Relaxed structures: ScFeGe

In ScFeGe, one Ge atom in 10 was replaced by Si or Zn. All runs used one cell of 30 atoms, in which the atoms and the lattice relaxed.

ScFeGe (I4/mmm), spin-polarized, relaxed in r2SCAN (doubtful):
{"group": "I4/mmm", "cell": {"a": 3.787, "c": 13.813}, "sites": [["Fe", "4c", 0, 0.5, 0], ["Ge", "4e", 0, 0, 0.3763], ["Sc", "4e", 0, 0, 0.1687]]}

Si substituting for Ge in ScFeGe (I4/mmm), 1 in 10, spin-polarized, relaxed in PBEsol:
{"group": "I4", "cell": {"a": 8.656, "c": 12.485}, "sites": [["Fe", "4b", 0, 0.5, 0.2003], ["Fe", "8c", 0.1001, 0.1995, 0.2002], ["Fe", "8c", 0.1003, 0.2007, 0.7007], ["Ge", "2a", 0, 0, 0.584], ["Ge", "8c", 0.099, 0.6998, 0.3175], ["Ge", "8c", 0.0997, 0.7004, 0.0834], ["Sc", "2a", 0, 0, 0.0507], ["Sc", "2a", 0, 0, 0.3477], ["Sc", "8c", 0.0995, 0.703, 0.8473], ["Sc", "8c", 0.1, 0.6999, 0.5536], ["Si", "2a", 0, 0, 0.8058]]}

Si substituting for Ge in ScFeGe (I4/mmm), 1 in 10, spin-polarized, relaxed in r2SCAN (doubtful):
{"group": "I4", "cell": {"a": 8.458, "c": 13.784}, "sites": [["Fe", "4b", 0, 0.5, 0.2003], ["Fe", "8c", 0.0994, 0.1983, 0.7009], ["Fe", "8c", 0.0996, 0.1989, 0.2002], ["Ge", "2a", 0, 0, 0.576], ["Ge", "8c", 0.0993, 0.6996, 0.3239], ["Ge", "8c", 0.1004, 0.7002, 0.0767], ["Sc", "2a", 0, 0, 0.0288], ["Sc", "2a", 0, 0, 0.3689], ["Sc", "8c", 0.0995, 0.7026, 0.8684], ["Sc", "8c", 0.0999, 0.6995, 0.5317], ["Si", "2a", 0, 0, 0.8182]]}

Zn substituting for Ge in ScFeGe (I4/mmm), 1 in 10, spin-polarized, relaxed in PBEsol:
{"group": "I4", "cell": {"a": 8.669, "c": 12.515}, "sites": [["Fe", "4b", 0, 0.5, 0.1994], ["Fe", "8c", 0.0998, 0.1993, 0.1997], ["Fe", "8c", 0.1014, 0.2028, 0.7002], ["Ge", "2a", 0, 0, 0.5882], ["Ge", "8c", 0.0988, 0.7006, 0.0822], ["Ge", "8c", 0.0993, 0.7007, 0.3173], ["Sc", "2a", 0, 0, 0.0526], ["Sc", "2a", 0, 0, 0.3489], ["Sc", "8c", 0.0999, 0.6999, 0.8462], ["Sc", "8c", 0.1, 0.7011, 0.5529], ["Zn", "2a", 0, 0, 0.8175]]}

Zn substituting for Ge in ScFeGe (I4/mmm), 1 in 10, spin-polarized, relaxed in r2SCAN (doubtful):
{"group": "I4", "cell": {"a": 8.445, "c": 13.917}, "sites": [["Fe", "4b", 0, 0.5, 0.1999], ["Fe", "8c", 0.0983, 0.2008, 0.6999], ["Fe", "8c", 0.1009, 0.2027, 0.1999], ["Ge", "2a", 0, 0, 0.5778], ["Ge", "8c", 0.0995, 0.6997, 0.0752], ["Ge", "8c", 0.1017, 0.6999, 0.3235], ["Sc", "2a", 0, 0, 0.0341], ["Sc", "2a", 0, 0, 0.369], ["Sc", "8c", 0.0998, 0.6996, 0.8701], ["Sc", "8c", 0.1001, 0.7004, 0.5306], ["Zn", "2a", 0, 0, 0.8229]]}
